Relaxed structures: ZrMoGe

Films of ZrMoGe with (010) faces were cut to different thicknesses. Each has the bulk's composition, and bare surfaces. The in-plane lattice was held at the bulk's, and all atoms relaxed.

ZrMoGe (Pnma), relaxed in r2SCAN+SOC:
{"group": "Pnma", "cell": {"a": 7.036, "b": 3.57, "c": 8.343}, "sites": [["Ge", "4c", 0.2493, 0.75, 0.6387], ["Mo", "4c", 0.1274, 0.25, 0.4402], ["Zr", "4c", 0.0486, 0.25, 0.8326]]}

The (010) surface of ZrMoGe (Pnma), 3.5 Å film, relaxed in r2SCAN:
12
Lattice="8.3447 0 0 0 7.0383 0 0 0 14.7662" pbc="T T F"
Ge 1.027 1.572 6.275
Ge 3.145 5.091 6.275
Mo 3.726 0.55 6.537
Mo 0.446 4.069 6.537
Zr 6.83 0.492 6.829
Zr 5.687 4.011 6.829
Zr 2.658 3.027 7.937
Zr 1.515 6.546 7.937
Mo 7.899 2.969 8.23
Mo 4.618 6.488 8.23
Ge 5.199 1.947 8.491
Ge 7.318 5.466 8.491

The (010) surface of ZrMoGe (Pnma), 3.5 Å film, relaxed in PBEsol:
12
Lattice="8.2909 0 0 0 6.9924 0 0 0 14.7662" pbc="T T F"
Ge 1.044 1.574 6.279
Ge 3.101 5.071 6.279
Mo 3.698 0.561 6.543
Mo 0.447 4.058 6.543
Zr 6.801 0.478 6.82
Zr 5.635 3.974 6.82
Zr 2.656 3.018 7.947
Zr 1.489 6.514 7.947
Mo 7.844 2.935 8.223
Mo 4.593 6.431 8.223
Ge 5.19 1.922 8.487
Ge 7.247 5.418 8.487

The (010) surface of ZrMoGe (Pnma), 3.5 Å film, relaxed in r2SCAN+SOC:
12
Lattice="8.3427 0 0 0 7.0361 0 0 0 14.7662" pbc="T T F"
Ge 1.027 1.573 6.275
Ge 3.144 5.091 6.275
Mo 3.726 0.552 6.536
Mo 0.446 4.07 6.536
Zr 6.829 0.491 6.828
Zr 5.685 4.009 6.828
Zr 2.658 3.027 7.938
Zr 1.514 6.545 7.938
Mo 7.897 2.966 8.23
Mo 4.617 6.484 8.23
Ge 5.199 1.945 8.491
Ge 7.316 5.464 8.491

The (010) surface of ZrMoGe (Pnma), 5.3 Å film, relaxed in r2SCAN:
18
Lattice="8.3447 0 0 0 7.0383 0 0 0 16.5323" pbc="T T F"
Ge 1.23 1.737 6.274
Ge 2.943 5.257 6.274
Zr 6.894 0.523 6.591
Zr 5.623 4.042 6.591
Mo 3.626 0.655 6.689
Mo 0.546 4.174 6.689
Ge 5.21 1.926 8.266
Mo 7.829 2.546 8.266
Zr 2.687 3.254 8.266
Ge 7.307 5.445 8.266
Mo 4.688 6.065 8.266
Zr 1.486 6.773 8.266
Mo 3.626 0.655 9.843
Mo 0.546 4.174 9.843
Zr 6.894 0.523 9.942
Zr 5.623 4.042 9.942
Ge 1.23 1.737 10.259
Ge 2.943 5.257 10.259

The (010) surface of ZrMoGe (Pnma), 5.3 Å film, relaxed in PBEsol:
18
Lattice="8.2909 0 0 0 6.9924 0 0 0 16.5323" pbc="T T F"
Ge 1.243 1.729 6.281
Ge 2.902 5.225 6.281
Zr 6.85 0.516 6.599
Zr 5.587 4.013 6.599
Mo 3.614 0.656 6.715
Mo 0.531 4.153 6.715
Ge 5.194 1.921 8.266
Mo 7.787 2.504 8.266
Zr 2.688 3.239 8.266
Ge 7.242 5.417 8.266
Mo 4.649 6 8.266
Zr 1.458 6.735 8.266
Mo 3.614 0.656 9.818
Mo 0.531 4.153 9.818
Zr 6.85 0.516 9.933
Zr 5.587 4.013 9.933
Ge 1.243 1.729 10.251
Ge 2.902 5.225 10.251

The (010) surface of ZrMoGe (Pnma), 5.3 Å film, relaxed in r2SCAN+SOC:
18
Lattice="8.3427 0 0 0 7.0361 0 0 0 16.5323" pbc="T T F"
Ge 1.228 1.737 6.274
Ge 2.943 5.255 6.274
Zr 6.892 0.522 6.59
Zr 5.622 4.04 6.59
Mo 3.626 0.656 6.688
Mo 0.546 4.174 6.688
Ge 5.209 1.925 8.266
Mo 7.827 2.545 8.266
Zr 2.687 3.252 8.266
Ge 7.305 5.443 8.266
Mo 4.687 6.063 8.266
Zr 1.485 6.77 8.266
Mo 3.626 0.656 9.844
Mo 0.546 4.174 9.844
Zr 6.892 0.522 9.942
Zr 5.622 4.04 9.942
Ge 1.228 1.737 10.259
Ge 2.943 5.255 10.259

The (010) surface of ZrMoGe (Pnma), 7.1 Å film, relaxed in r2SCAN:
24
Lattice="8.3447 0 0 0 7.0383 0 0 0 18.2985" pbc="T T F"
Ge 1.143 1.715 6.263
Ge 3.029 5.234 6.263
Zr 6.929 0.5 6.596
Zr 5.588 4.019 6.596
Mo 3.643 0.636 6.669
Mo 0.529 4.155 6.669
Ge 5.274 1.854 8.245
Zr 2.713 3.181 8.152
Ge 7.243 5.373 8.245
Zr 1.46 6.7 8.152
Mo 7.826 2.603 8.257
Mo 4.691 6.122 8.257
Mo 3.653 0.917 10.041
Mo 0.519 4.436 10.041
Zr 6.885 0.338 10.147
Ge 1.102 1.665 10.053
Zr 5.632 3.857 10.147
Ge 3.07 5.184 10.053
Mo 7.816 2.883 11.63
Mo 4.701 6.402 11.63
Zr 2.757 3.019 11.702
Zr 1.416 6.538 11.702
Ge 5.315 1.804 12.035
Ge 7.202 5.323 12.035

The (010) surface of ZrMoGe (Pnma), 7.1 Å film, relaxed in PBEsol:
24
Lattice="8.2909 0 0 0 6.9924 0 0 0 18.2985" pbc="T T F"
Ge 1.147 1.709 6.288
Ge 2.999 5.205 6.288
Zr 6.886 0.478 6.614
Zr 5.55 3.974 6.614
Mo 3.621 0.652 6.693
Mo 0.524 4.148 6.693
Zr 2.708 3.16 8.165
Zr 1.437 6.656 8.165
Ge 5.253 1.834 8.26
Mo 7.777 2.583 8.266
Ge 7.183 5.33 8.26
Mo 4.66 6.079 8.266
Mo 3.631 0.913 10.033
Ge 1.108 1.662 10.038
Mo 0.514 4.41 10.033
Ge 3.037 5.158 10.038
Zr 6.854 0.336 10.134
Zr 5.583 3.833 10.134
Mo 7.766 2.844 11.606
Mo 4.67 6.341 11.606
Zr 2.741 3.019 11.685
Zr 1.405 6.515 11.685
Ge 5.292 1.788 12.01
Ge 7.144 5.284 12.01

The (010) surface of ZrMoGe (Pnma), 7.1 Å film, relaxed in r2SCAN+SOC:
24
Lattice="8.3427 0 0 0 7.0361 0 0 0 18.2985" pbc="T T F"
Ge 1.143 1.715 6.262
Ge 3.028 5.233 6.262
Zr 6.928 0.498 6.596
Zr 5.586 4.016 6.596
Mo 3.642 0.638 6.667
Mo 0.529 4.157 6.667
Ge 5.274 1.852 8.246
Zr 2.713 3.181 8.152
Ge 7.24 5.37 8.246
Zr 1.458 6.699 8.152
Mo 7.824 2.602 8.256
Mo 4.69 6.12 8.256
Mo 3.653 0.916 10.042
Mo 0.518 4.434 10.042
Zr 6.884 0.337 10.147
Ge 1.102 1.666 10.053
Zr 5.63 3.855 10.147
Ge 3.069 5.184 10.053
Mo 7.814 2.88 11.631
Mo 4.701 6.398 11.631
Zr 2.757 3.02 11.703
Zr 1.414 6.538 11.703
Ge 5.314 1.803 12.036
Ge 7.2 5.321 12.036
